Relaxed structures: Li3SbS3

Biaxial strain was applied to Li3SbS3 in the (0001) plane. Positive strain is tensile. Indices refer to the conventional cell of the ordered crystal (R-3). The atoms and the rest of the lattice relaxed, so that the only stress is the imposed one.

Li3SbS3 (R-3), relaxed in r2SCAN (VASP):
{"group": "R-3", "cell": {"a": 7.11, "c": 20.069}, "sites": [["Li", "18f", 0.0168, 0.3055, 0.6197], ["S", "18f", 0.0209, 0.3099, 0.7431], ["Sb", "6c", 0, 0, 0.1912]]}

Li3SbS3 (R-3), relaxed in PBEsol (GPAW):
{"group": "R-3", "cell": {"a": 7.071, "c": 19.168}, "sites": [["Li", "18f", 0.0154, 0.3018, 0.618], ["S", "18f", 0.0183, 0.3773, 0.4139], ["Sb", "6c", 0, 0, 0.1778]]}

Li3SbS3 (R-3), -2% biaxial strain in the (0001) plane, relaxed in r2SCAN (VASP):
{"group": "R-3", "cell": {"a": 6.968, "c": 20.395}, "sites": [["Li", "18f", 0.0174, 0.7121, 0.6211], ["S", "18f", 0.0201, 0.6453, 0.4096], ["Sb", "6c", 0, 0, 0.1913]]}

Li3SbS3 (R-3), -2% biaxial strain in the (0001) plane, relaxed in PBEsol (GPAW):
{"group": "R-3", "cell": {"a": 6.929, "c": 19.437}, "sites": [["Li", "18f", 0.0141, 0.3026, 0.6196], ["S", "18f", 0.0145, 0.3737, 0.4142], ["Sb", "6c", 0, 0, 0.1759]]}

Li3SbS3 (R-3), -1% biaxial strain in the (0001) plane, relaxed in r2SCAN (VASP):
{"group": "R-3", "cell": {"a": 7.039, "c": 20.175}, "sites": [["Li", "18f", 0.0177, 0.7118, 0.62], ["S", "18f", 0.0209, 0.7095, 0.7432], ["Sb", "6c", 0, 0, 0.1908]]}

Li3SbS3 (R-3), -1% biaxial strain in the (0001) plane, relaxed in PBEsol (GPAW):
{"group": "R-3", "cell": {"a": 6.999, "c": 19.305}, "sites": [["Li", "18f", 0.0148, 0.7127, 0.6188], ["S", "18f", 0.0163, 0.6408, 0.414], ["Sb", "6c", 0, 0, 0.1768]]}

Li3SbS3 (R-3), +1% biaxial strain in the (0001) plane, relaxed in r2SCAN (VASP):
{"group": "R-3", "cell": {"a": 7.181, "c": 19.981}, "sites": [["Li", "18f", 0.019, 0.3064, 0.6193], ["S", "18f", 0.0204, 0.3074, 0.7429], ["Sb", "6c", 0, 0, 0.1918]]}

Li3SbS3 (R-3), +1% biaxial strain in the (0001) plane, relaxed in PBEsol (GPAW):
{"group": "R-3", "cell": {"a": 7.141, "c": 19.036}, "sites": [["Li", "18f", 0.0159, 0.3016, 0.6171], ["S", "18f", 0.0203, 0.3789, 0.4137], ["Sb", "6c", 0, 0, 0.1787]]}

Li3SbS3 (R-3), +2% biaxial strain in the (0001) plane, relaxed in r2SCAN (VASP) (doubtful):
{"group": "R-3", "cell": {"a": 7.252, "c": 19.667}, "sites": [["Li", "18f", 0.0187, 0.7134, 0.6168], ["S", "18f", 0.0204, 0.7148, 0.7432], ["Sb", "6c", 0, 0, 0.1908]]}

Li3SbS3 (R-3), +2% biaxial strain in the (0001) plane, relaxed in PBEsol (GPAW):
{"group": "R-3", "cell": {"a": 7.211, "c": 18.895}, "sites": [["Li", "18f", 0.0163, 0.7147, 0.6162], ["S", "18f", 0.0225, 0.6418, 0.4136], ["Sb", "6c", 0, 0, 0.1796]]}

Li3SbS3 (R-3), +2% biaxial strain in the (0001) plane, other dimensions held, relaxed in r2SCAN (VASP):
{"group": "R-3", "cell": {"a": 7.252, "c": 20.083}, "sites": [["Li", "18f", 0.0192, 0.7141, 0.6184], ["S", "18f", 0.0211, 0.7156, 0.7421], ["Sb", "6c", 0, 0, 0.1939]]}

Li3SbS3 (R-3), +2% biaxial strain in the (0001) plane, other dimensions held, relaxed in PBEsol (GPAW):
{"group": "R-3", "cell": {"a": 7.211, "c": 19.165}, "sites": [["Li", "18f", 0.0165, 0.7144, 0.6169], ["S", "18f", 0.0228, 0.6414, 0.4132], ["Sb", "6c", 0, 0, 0.1814]]}
